Relaxed structures: MgAg2TiS4

In MgAg2TiS4, one S atom in 16 was replaced by P, As or Br. All runs used one cell of 32 atoms, in which the atoms and the lattice relaxed.

MgAg2TiS4 (I-4), relaxed in HSE06:
{"group": "I-4", "cell": {"a": 5.77, "c": 11.019}, "sites": [["Ag", "2a", 0, 0, 0], ["Ag", "2c", 0, 0.5, 0.25], ["Mg", "2b", 0, 0, 0.5], ["S", "8g", 0.2177, 0.7358, 0.6311], ["Ti", "2d", 0, 0.5, 0.75]]}

P substituting for S in MgAg2TiS4 (I-4), 1 in 16, spin-polarized, relaxed in HSE06:
32
Lattice="5.7161 5.8066 0.0515 -5.7301 5.8197 -0.0543 -5.6184 0.0036 10.9822" pbc="T T T"
Mg -2.891 8.708 -0.007
Ag -0.018 11.584 0.045
S -1.341 1.662 1.43
S -4.33 4.179 1.416
S -1.352 7.456 1.431
S 1.311 4.192 1.46
Ag 2.859 5.806 2.75
Ti 0.007 8.713 2.744
Ti -0.024 2.921 2.775
Ag -2.792 5.774 2.763
S -4.441 7.393 3.972
S -1.251 10.104 4.013
S 1.238 7.33 4.065
S -1.309 4.205 4.164
Mg -5.74 5.88 5.38
Mg 0.037 5.752 5.505
Ag -2.805 8.683 5.49
Ag -3.046 2.888 5.67
P -4.158 4.683 6.928
S -7.2 7.129 6.898
S -1.415 7.092 6.937
S -4.134 10.365 6.91
Ag -5.428 2.878 8.036
Ti -8.482 5.79 8.186
Ag -5.647 8.726 8.229
Ti -2.714 5.883 8.348
S -7.145 4.393 9.402
S -3.991 1.323 9.576
S -1.512 4.428 9.628
S -4.036 7.236 9.59
Mg -8.432 2.945 10.928
Ag -5.663 5.796 10.957

P substituting for S in MgAg2TiS4 (I-4), 1 in 16, spin-polarized, relaxed in PBEsol:
32
Lattice="5.6253 5.6972 0.0266 -5.5817 5.6537 -0.021 -5.5574 -0.0163 11.0261" pbc="T T T"
Ag -5.557 5.668 0
S -1.318 1.556 1.446
S -1.317 7.227 1.449
S -4.244 4.123 1.455
S 1.306 4.14 1.456
Ag 2.816 5.677 2.729
Ti -0.011 2.846 2.779
Ag -2.744 5.65 2.767
Ti 0.03 8.509 2.756
S -4.272 7.185 4.045
S -1.321 4.124 4.143
S 1.285 7.141 4.073
S -1.227 9.88 4.05
Mg 0.022 5.629 5.524
Mg -5.548 5.666 5.478
Ag -2.702 8.485 5.488
Ag -2.946 2.818 5.6
S -7.036 6.97 6.936
S -4.033 10.028 6.941
P -4.01 4.433 7.037
S -1.4 6.972 6.976
Ag -5.459 2.837 8.084
Ti -8.327 5.62 8.224
Ag -5.527 8.494 8.245
Ti -2.666 5.727 8.401
S -7.009 4.272 9.508
S -4.031 1.309 9.552
S -4.048 7.04 9.645
S -1.411 4.306 9.67
Mg -8.339 2.835 11.001
Mg -2.776 2.825 11.024
Ag -5.583 5.647 11.024

P substituting for S in MgAg2TiS4 (I-4), 1 in 16, spin-polarized, relaxed in r2SCAN:
32
Lattice="5.6898 5.7911 0.0547 -5.6956 5.7962 -0.0529 -5.5866 0.0041 10.9642" pbc="T T T"
Mg 2.818 2.882 0.041
Ag -0.008 11.542 0.055
S -1.337 1.637 1.423
S -4.29 4.187 1.418
S -1.346 7.421 1.425
S 1.307 4.201 1.454
Ag 2.859 5.777 2.74
Ti 0.017 8.684 2.745
Ti -0.023 2.911 2.774
Ag -2.759 5.758 2.76
S -4.387 7.361 3.971
S -1.254 10.072 4.023
S 1.26 7.29 4.06
S -1.321 4.194 4.17
Mg -5.698 5.856 5.374
Mg 0.04 5.732 5.502
Ag -2.78 8.641 5.49
Ag -3.049 2.892 5.655
P -4.124 4.659 6.921
S -7.159 7.124 6.873
S -1.385 7.093 6.936
S -4.109 10.304 6.9
Ag -5.391 2.888 8.013
Ti -8.434 5.767 8.171
Ag -5.619 8.684 8.209
Ti -2.695 5.866 8.341
S -7.084 4.372 9.394
S -3.995 1.325 9.56
S -1.476 4.409 9.622
S -4.034 7.221 9.587
Mg -8.387 2.933 10.91
Ag -5.636 5.779 10.942

As substituting for S in MgAg2TiS4 (I-4), 1 in 16, spin-polarized, relaxed in HSE06:
32
Lattice="5.7459 5.8083 0.0506 -5.7549 5.8172 -0.0533 -5.6477 0.0019 11.0178" pbc="T T T"
Ag -5.757 5.797 0.017
Mg -2.882 8.72 -0.021
S -1.356 1.674 1.442
S -4.357 4.192 1.442
S 1.327 4.189 1.442
S -1.351 7.466 1.428
Ag 2.865 5.805 2.741
Ti -0.013 2.931 2.766
Ag -2.814 5.807 2.766
Ti -0.001 8.722 2.751
S -4.472 7.403 3.986
S -1.269 10.11 4.017
S -1.286 4.241 4.136
S 1.23 7.323 4.055
Mg -5.782 5.883 5.384
Ag -2.937 2.803 5.545
Mg 0.047 5.76 5.526
Ag -2.831 8.7 5.496
S -7.215 7.121 6.943
S -1.451 7.079 6.926
S -4.15 10.374 6.936
As -4.178 4.596 6.963
Ag -5.576 2.774 8.195
Ti -8.521 5.788 8.219
Ag -5.658 8.731 8.262
Ti -2.704 5.898 8.401
S -7.207 4.404 9.47
S -3.994 1.315 9.625
S -4.049 7.243 9.632
S -1.489 4.443 9.668
Mg -8.496 2.952 10.988
Ag -5.682 5.803 10.991

As substituting for S in MgAg2TiS4 (I-4), 1 in 16, spin-polarized, relaxed in PBEsol:
32
Lattice="5.6352 5.6754 0.0417 -5.6236 5.6637 -0.0295 -5.5605 0.0061 11.055" pbc="T T T"
Ag 0.004 0.031 0.05
Mg -2.809 2.879 -0.016
Ag -0.008 5.664 0.005
S -1.34 1.583 1.449
S -1.323 7.226 1.441
S 1.321 4.134 1.453
S -4.277 4.155 1.456
Ag 2.802 5.683 2.749
Ti -0.01 2.856 2.777
Ag -2.773 5.68 2.772
Ti 0.004 8.514 2.762
S -4.332 7.19 4.042
S -1.279 9.877 4.042
S -1.306 4.166 4.122
S 1.269 7.156 4.078
Ag -2.83 2.752 5.528
Mg 0.039 5.633 5.542
Mg -5.623 5.678 5.47
Ag -2.772 8.501 5.482
S -1.462 6.95 6.928
S -7.044 6.997 6.979
S -4.057 10.055 6.96
As -4.081 4.343 7.069
Ti -8.354 5.646 8.247
Ag -5.593 2.69 8.281
Ag -5.533 8.522 8.289
Ti -2.664 5.744 8.437
S -3.991 1.306 9.624
S -7.037 4.32 9.552
S -1.392 4.333 9.699
S -4.041 7.065 9.674
Mg -2.742 2.85 11.065

As substituting for S in MgAg2TiS4 (I-4), 1 in 16, spin-polarized, relaxed in r2SCAN:
32
Lattice="5.7263 5.7824 0.0481 -5.7296 5.7857 -0.0501 -5.631 -0.0002 11.0047" pbc="T T T"
Ag -5.728 5.778 0.023
S -1.361 1.648 1.437
S -4.333 4.195 1.441
S 1.332 4.183 1.433
S -1.35 7.414 1.419
Ag 2.855 5.776 2.734
Ti 0 8.682 2.747
Ti -0.011 2.914 2.762
Ag -2.803 5.789 2.761
S -4.438 7.352 3.995
S -1.282 10.066 4.02
S -1.294 4.238 4.126
S 1.247 7.282 4.053
Mg -5.746 5.833 5.393
Ag -2.908 2.798 5.517
Mg 0.048 5.737 5.523
Ag -2.815 8.645 5.485
S -7.179 7.1 6.926
S -1.44 7.064 6.922
S -4.135 10.295 6.921
As -4.157 4.522 6.959
Ag -5.58 2.78 8.208
Ti -8.491 5.756 8.206
Ag -5.637 8.681 8.245
Ti -2.703 5.856 8.384
S -7.172 4.382 9.481
S -4.007 1.317 9.608
S -4.059 7.207 9.622
S -1.457 4.418 9.66
Mg -8.478 2.93 10.978
Mg -2.766 2.892 11.025
Ag -5.658 5.774 10.988

Br substituting for S in MgAg2TiS4 (I-4), 1 in 16, spin-polarized, relaxed in HSE06:
32
Lattice="5.8127 5.8006 0.0102 -5.7762 5.764 0.0073 -5.7916 -0.0011 11.1586" pbc="T T T"
Mg -2.938 2.938 0.045
Mg -2.826 8.681 0.028
S -1.358 1.684 1.466
S -4.433 4.201 1.52
S 1.381 4.153 1.459
S -1.332 7.42 1.507
Ag 2.912 5.814 2.72
Ti 0.016 2.919 2.773
Ag -2.888 5.825 2.81
Ti 0.019 8.704 2.791
S -1.223 4.302 4.092
S -4.53 7.326 4.131
S 1.277 7.312 4.082
S -1.271 10.054 4.092
Ag -2.603 2.571 5.272
Mg -5.889 5.828 5.484
Mg 0.062 5.794 5.57
Ag -2.912 8.725 5.573
S -1.52 7.054 6.891
Br -4.296 4.421 6.962
S -7.239 7.038 7.113
S -4.207 10.34 7.08
Ti -8.649 5.769 8.385
Ti -2.798 5.89 8.434
Ag -5.716 8.721 8.503
Ag -6.116 2.487 8.679
S -4.097 1.369 9.721
S -7.404 4.416 9.728
S -1.589 4.422 9.781
S -4.141 7.201 9.815
Ag -5.82 0.035 11.141
Ag -5.765 5.804 11.162

Br substituting for S in MgAg2TiS4 (I-4), 1 in 16, spin-polarized, relaxed in PBEsol:
32
Lattice="5.7094 5.6764 0.0162 -5.6738 5.641 0.014 -5.6894 0.0113 11.0629" pbc="T T T"
Ag 0.023 5.649 0.015
Mg -2.885 2.902 0.057
Mg -2.777 8.548 0.082
S -1.344 1.608 1.447
S -4.411 4.2 1.439
S 1.392 4.179 1.498
S -1.301 7.203 1.468
Ag -2.875 5.702 2.719
Ti 0.016 2.878 2.758
Ag 2.879 5.771 2.805
Ti 0.006 8.535 2.762
S -1.291 4.25 4.035
S -4.377 7.169 4.096
S 1.263 7.189 4.105
S -1.306 9.84 4.092
Ag -2.464 2.44 5.17
Mg -5.742 5.694 5.443
Mg 0.028 5.655 5.536
Ag -2.89 8.56 5.529
S -1.567 6.923 6.883
Br -4.206 4.233 6.971
S -4.145 10.083 7.032
S -7.057 6.944 7.056
Ti -8.467 5.653 8.317
Ti -2.789 5.724 8.377
Ag -5.588 8.522 8.37
Ag -6.1 2.283 8.734
S -4.004 1.394 9.643
S -7.193 4.307 9.644
S -1.493 4.352 9.64
S -4.091 7.029 9.709
Ag -5.726 0.153 10.979

Br substituting for S in MgAg2TiS4 (I-4), 1 in 16, spin-polarized, relaxed in r2SCAN:
32
Lattice="5.7974 5.7624 0.0154 -5.7609 5.726 0.0124 -5.7762 0.0089 11.1254" pbc="T T T"
Mg -2.94 2.926 0.05
Mg -2.808 8.646 0.049
S -1.366 1.666 1.459
S -4.441 4.212 1.489
S 1.392 4.161 1.462
S -1.33 7.35 1.5
Ag 2.907 5.799 2.74
Ti 0.018 2.909 2.77
Ag -2.893 5.784 2.787
Ti 0.014 8.658 2.786
S -1.244 4.294 4.082
S -4.499 7.268 4.13
S 1.283 7.274 4.089
S -1.29 9.997 4.101
Ag -2.567 2.532 5.242
Mg -5.85 5.774 5.488
Mg 0.052 5.762 5.561
Ag -2.931 8.682 5.556
S -1.536 7.027 6.878
Br -4.286 4.339 6.963
S -7.188 7.017 7.096
S -4.204 10.27 7.066
Ti -8.61 5.739 8.364
Ti -2.804 5.842 8.406
Ag -5.689 8.666 8.464
Ag -6.132 2.403 8.717
S -4.066 1.39 9.702
S -7.359 4.376 9.705
S -1.557 4.411 9.741
S -4.138 7.15 9.788
Ag -5.81 0.107 11.075
Ag -5.762 5.764 11.132
